ScMoCu2 (P4/mmm)

This crystal was modelled from ScTaCu2 (P4/mmm; itself made from CuZr by substitution) by replacing Ta by Mo.

PBEsol: plane-wave DFT (our DFT code), gave the structure
r2SCAN+SOC: meta-GGA DFT (our DFT code), relaxed for itself
PBE: plane-wave DFT (VASP), relaxed for itself

Computing times, on virtual CPUs of a shared Intel Xeon (Granite Rapids) server
Method | k-points | One run
PBEsol (our DFT code) | 12×12×6 | 45 s on 1 CPU
PBE (VASP) | 12×12×6 | not given
r2SCAN+SOC (our DFT code) | 12×12×6 | 2.6 min on 4 CPUs
One run is the wall time to compute the 4-atom cell from scratch, at fixed geometry with those k-points, plus any analysis of its bands, orbitals and charges, which differs between methods.

The cell's proportions changed by 33% as it relaxed. The density of states is a broadened average over interpolated bands, and can be 20% or more from the value at the Fermi level itself. The Fermi velocity is from interpolated bands, which at times puts it 10 to 20% too low.

The crystal is tetragonal (P4/mmm). Its primitive cell in fractional coordinates:
a, b, c = 2.768, 2.768, 7.562 Å; α, β, γ = 90°, 90°, 90°
Sc 0.5 0.5 0.5
Cu 0 0 0.7602
Cu 0 0 0.2398
Mo 0.5 0.5 0

Formation energy (eV/atom): PBEsol gives 0.124, r2SCAN+SOC gives 0.140, PBE gives 0.135
Volume per atom (Å³): PBEsol gives 14.48, r2SCAN+SOC gives 14.81, PBE gives 15.20
Bulk modulus (GPa): PBEsol gives 146
Density of states at E_F (states/eV per atom): PBEsol gives 0.90, r2SCAN+SOC gives 0.80, PBE gives 0.91
Shear modulus (GPa): PBEsol gives 55
Debye temperature from elasticity (K): PBEsol gives 365
Highest phonon at Γ (cm⁻¹): PBEsol gives 230
Mean Fermi velocity (10⁵ m/s): PBEsol gives 3.7, r2SCAN+SOC gives 3.9, PBE gives 3.6

It has no band gap in PBEsol, and the states at the Fermi level are mainly Mo d and Sc d. The machine-learned potential PET-MAD-S 1.6 has no result, as it relaxes the crystal to another structure.

At 0 K, PBEsol finds no imaginary vibration at the zone centre. In PBEsol it is unstable against its elements.